Relaxed structures: AuS2Cl

A uniaxial stress strained AuS2Cl along [100]. Positive strain is tensile. Indices refer to the conventional cell of the ordered crystal (C2221). The atoms and the rest of the lattice relaxed, so that the only stress is the imposed one.

AuS2Cl (C2221), relaxed in LDA (GPAW):
{"group": "C222_1", "cell": {"a": 8.205, "b": 10.669, "c": 4.213}, "sites": [["Au", "4a", 0.2117, 0, 0.5], ["Cl", "4b", 0, 0.1284, 0.75], ["S", "8c", 0.1139, 0.3771, 0.3076]]}

AuS2Cl (C2221), -1% uniaxial strain along [100], relaxed in HSE06+D3 (VASP):
{"group": "C222_1", "cell": {"a": 8.131, "b": 10.967, "c": 4.504}, "sites": [["Au", "4a", 0.2119, 0, 0.5], ["Cl", "4b", 0, 0.1226, 0.75], ["S", "8c", 0.1147, 0.3821, 0.2959]]}

AuS2Cl (C2221), -1% uniaxial strain along [100], relaxed in rev-vdW-DF2 (VASP):
{"group": "C222_1", "cell": {"a": 8.218, "b": 11.032, "c": 4.298}, "sites": [["Au", "4a", 0.2121, 0, 0.5], ["Cl", "4b", 0, 0.1276, 0.75], ["S", "8c", 0.1146, 0.3775, 0.3046]]}

AuS2Cl (C2221), -1% uniaxial strain along [100], relaxed in r2SCAN+D3(BJ) (VASP):
{"group": "C222_1", "cell": {"a": 8.173, "b": 11.054, "c": 4.271}, "sites": [["Au", "4a", 0.2129, 0, 0.5], ["Cl", "4b", 0, 0.1257, 0.75], ["S", "8c", 0.1145, 0.3779, 0.3012]]}

AuS2Cl (C2221), -0.5% uniaxial strain along [100], relaxed in HSE06+D3 (VASP):
{"group": "C222_1", "cell": {"a": 8.172, "b": 10.949, "c": 4.501}, "sites": [["Au", "4a", 0.2123, 0, 0.5], ["Cl", "4b", 0, 0.1222, 0.75], ["S", "8c", 0.1141, 0.3824, 0.296]]}

AuS2Cl (C2221), -0.5% uniaxial strain along [100], relaxed in rev-vdW-DF2 (VASP):
{"group": "C222_1", "cell": {"a": 8.26, "b": 11.012, "c": 4.293}, "sites": [["Au", "4a", 0.2125, 0, 0.5], ["Cl", "4b", 0, 0.1271, 0.75], ["S", "8c", 0.114, 0.3777, 0.3047]]}

AuS2Cl (C2221), -0.5% uniaxial strain along [100], relaxed in r2SCAN+D3(BJ) (VASP):
{"group": "C222_1", "cell": {"a": 8.214, "b": 11.036, "c": 4.266}, "sites": [["Au", "4a", 0.2133, 0, 0.5], ["Cl", "4b", 0, 0.1252, 0.75], ["S", "8c", 0.1139, 0.3781, 0.3012]]}

AuS2Cl (C2221), +0.5% uniaxial strain along [100], relaxed in HSE06+D3 (VASP):
{"group": "C222_1", "cell": {"a": 8.254, "b": 10.905, "c": 4.483}, "sites": [["Au", "4a", 0.213, 0, 0.5], ["Cl", "4b", 0, 0.1214, 0.75], ["S", "8c", 0.113, 0.3827, 0.2962]]}

AuS2Cl (C2221), +0.5% uniaxial strain along [100], relaxed in rev-vdW-DF2 (VASP):
{"group": "C222_1", "cell": {"a": 8.343, "b": 10.974, "c": 4.284}, "sites": [["Au", "4a", 0.2132, 0, 0.5], ["Cl", "4b", 0, 0.1261, 0.75], ["S", "8c", 0.1129, 0.3781, 0.3048]]}

AuS2Cl (C2221), +0.5% uniaxial strain along [100], relaxed in r2SCAN+D3(BJ) (VASP):
{"group": "C222_1", "cell": {"a": 8.297, "b": 11.002, "c": 4.255}, "sites": [["Au", "4a", 0.214, 0, 0.5], ["Cl", "4b", 0, 0.1243, 0.75], ["S", "8c", 0.1129, 0.3785, 0.3013]]}

AuS2Cl (C2221), +1% uniaxial strain along [100], relaxed in HSE06+D3 (VASP) (doubtful: two programs disagree under rev-vdW-DF2):
{"group": "C222_1", "cell": {"a": 8.295, "b": 10.886, "c": 4.477}, "sites": [["Au", "4a", 0.2134, 0, 0.5], ["Cl", "4b", 0, 0.121, 0.75], ["S", "8c", 0.1124, 0.3829, 0.2963]]}

AuS2Cl (C2221), +1% uniaxial strain along [100], relaxed in rev-vdW-DF2 (VASP) (doubtful: two programs disagree under rev-vdW-DF2):
{"group": "C222_1", "cell": {"a": 8.384, "b": 10.955, "c": 4.279}, "sites": [["Au", "4a", 0.2135, 0, 0.5], ["Cl", "4b", 0, 0.1257, 0.75], ["S", "8c", 0.1124, 0.3783, 0.3048]]}

AuS2Cl (C2221), +1% uniaxial strain along [100], relaxed in r2SCAN+D3(BJ) (VASP) (doubtful: two programs disagree under rev-vdW-DF2):
{"group": "C222_1", "cell": {"a": 8.338, "b": 10.985, "c": 4.25}, "sites": [["Au", "4a", 0.2144, 0, 0.5], ["Cl", "4b", 0, 0.1239, 0.75], ["S", "8c", 0.1123, 0.3787, 0.3013]]}

AuS2Cl (C2221), +1% uniaxial strain along [100], relaxed in LDA (GPAW):
{"group": "C222_1", "cell": {"a": 8.287, "b": 10.636, "c": 4.2}, "sites": [["Au", "4a", 0.2123, 0, 0.5], ["Cl", "4b", 0, 0.1274, 0.75], ["S", "8c", 0.1128, 0.3776, 0.3079]]}

AuS2Cl (C2221), +1% uniaxial strain along [100], other dimensions held, relaxed in HSE06+D3 (VASP):
{"group": "C222_1", "cell": {"a": 8.295, "b": 10.933, "c": 4.491}, "sites": [["Au", "4a", 0.2134, 0, 0.5], ["Cl", "4b", 0, 0.1204, 0.75], ["S", "8c", 0.1124, 0.3836, 0.296]]}

AuS2Cl (C2221), +1% uniaxial strain along [100], other dimensions held, relaxed in rev-vdW-DF2 (VASP):
{"group": "C222_1", "cell": {"a": 8.384, "b": 10.993, "c": 4.288}, "sites": [["Au", "4a", 0.2135, 0, 0.5], ["Cl", "4b", 0, 0.1253, 0.75], ["S", "8c", 0.1124, 0.3788, 0.3045]]}

AuS2Cl (C2221), +1% uniaxial strain along [100], other dimensions held, relaxed in r2SCAN+D3(BJ) (VASP):
{"group": "C222_1", "cell": {"a": 8.338, "b": 11.019, "c": 4.261}, "sites": [["Au", "4a", 0.2143, 0, 0.5], ["Cl", "4b", 0, 0.1235, 0.75], ["S", "8c", 0.1124, 0.3792, 0.3011]]}
